Relaxed structures: VO2

One point defect at a time was put into VO2: O vacancy; V vacancy. The perfect cell has 24 atoms. Its lattice was held, and the atoms relaxed.

A neutral V vacancy in VO2 (Pnnm), 24-atom cell, spin-polarized, relaxed in PBE (VASP):
{"group": "P-1", "cell": {"a": 6.489, "b": 6.489, "c": 7.306, "alpha": 116.35, "beta": 116.35, "gamma": 90.03}, "sites": [["O", "2i", 0.0555, 0.7572, 0.0048], ["O", "2i", 0.1311, 0.3535, 0.7769], ["O", "2i", 0.1361, 0.9332, 0.7725], ["O", "2i", 0.1995, 0.4979, 0.5011], ["O", "2i", 0.3131, 0.0008, 0.501], ["O", "2i", 0.3698, 0.5667, 0.2439], ["O", "2i", 0.3844, 0.1817, 0.2625], ["O", "2i", 0.4517, 0.7555, 0.0046], ["V", "1h", 0.5, 0.5, 0.5], ["V", "2i", 0.1187, 0.6599, 0.7396], ["V", "2i", 0.2119, 0.2738, 0.9773], ["V", "2i", 0.4184, 0.8997, 0.259]]}
